Relaxed structures: Mg2Ti3AlS8

One point defect at a time was put into Mg2Ti3AlS8: Ti vacancy; Mg-on-Ti antisite. The perfect cell has 28 atoms. Its lattice was held, and the atoms relaxed.

A neutral Ti vacancy in Mg2Ti3AlS8 (R-3m), 28-atom cell, spin-polarized, relaxed in r2SCAN:
{"group": "C2/m", "cell": {"a": 12.579, "b": 7.263, "c": 12.77, "beta": 109.17}, "sites": [["Al", "4i", 0.2466, 0, 0.2424], ["Mg", "4i", 0.07, 0, 0.7008], ["Mg", "4i", 0.0731, 0.5, 0.1847], ["S", "4i", 0.1293, 0.5, 0.3889], ["S", "4i", 0.1332, 0, 0.8986], ["S", "4i", 0.134, 0.5, 0.8797], ["S", "4i", 0.1392, 0, 0.3782], ["S", "8j", 0.1301, 0.2731, 0.6209], ["S", "8j", 0.1445, 0.23, 0.1279], ["Ti", "2d", 0, 0.5, 0.5], ["Ti", "4e", 0.25, 0.25, 0], ["Ti", "4f", 0.25, 0.25, 0.5]]}

A neutral Ti vacancy in Mg2Ti3AlS8 (R-3m), 28-atom cell, spin-polarized, relaxed in PBEsol:
{"group": "C2/m", "cell": {"a": 12.288, "b": 7.094, "c": 12.855, "beta": 108.58}, "sites": [["Al", "4i", 0.25, 0, 0.2553], ["Mg", "4i", 0.0731, 0.5, 0.2085], ["Mg", "4i", 0.0742, 0, 0.6881], ["S", "4i", 0.1274, 0.5, 0.4033], ["S", "4i", 0.1299, 0, 0.8897], ["S", "4i", 0.1331, 0, 0.3803], ["S", "4i", 0.1391, 0.5, 0.8793], ["S", "8j", 0.1297, 0.2285, 0.1202], ["S", "8j", 0.1446, 0.2713, 0.6283], ["Ti", "2a", 0, 0, 0], ["Ti", "4e", 0.25, 0.25, 0], ["Ti", "4f", 0.25, 0.25, 0.5]]}

A neutral Mg-on-Ti antisite in Mg2Ti3AlS8 (R-3m), 28-atom cell, spin-polarized, relaxed in r2SCAN:
{"group": "C2/m", "cell": {"a": 12.579, "b": 7.263, "c": 12.77, "beta": 109.17}, "sites": [["Al", "4i", 0.2491, 0, 0.2465], ["Mg", "2a", 0, 0, 0], ["Mg", "4i", 0.0643, 0, 0.6904], ["Mg", "4i", 0.0664, 0.5, 0.1871], ["S", "4i", 0.1294, 0.5, 0.3889], ["S", "4i", 0.1346, 0, 0.8893], ["S", "4i", 0.1378, 0.5, 0.8763], ["S", "4i", 0.1405, 0, 0.3775], ["S", "8j", 0.1307, 0.273, 0.6217], ["S", "8j", 0.138, 0.2294, 0.1264], ["Ti", "2d", 0, 0.5, 0.5], ["Ti", "4e", 0.25, 0.25, 0], ["Ti", "4f", 0.25, 0.25, 0.5]]}

A neutral Mg-on-Ti antisite in Mg2Ti3AlS8 (R-3m), 28-atom cell, spin-polarized, relaxed in PBEsol:
{"group": "C2/m", "cell": {"a": 12.288, "b": 7.094, "c": 12.855, "beta": 108.58}, "sites": [["Al", "4i", 0.2487, 0, 0.2523], ["Mg", "2d", 0, 0.5, 0.5], ["Mg", "4i", 0.0645, 0.5, 0.1936], ["Mg", "4i", 0.0686, 0, 0.6915], ["S", "4i", 0.1299, 0, 0.8898], ["S", "4i", 0.1345, 0.5, 0.3899], ["S", "4i", 0.1371, 0, 0.3782], ["S", "4i", 0.1417, 0.5, 0.8773], ["S", "8j", 0.1309, 0.227, 0.1216], ["S", "8j", 0.1387, 0.2698, 0.6248], ["Ti", "2a", 0, 0, 0], ["Ti", "4e", 0.25, 0.25, 0], ["Ti", "4f", 0.25, 0.25, 0.5]]}
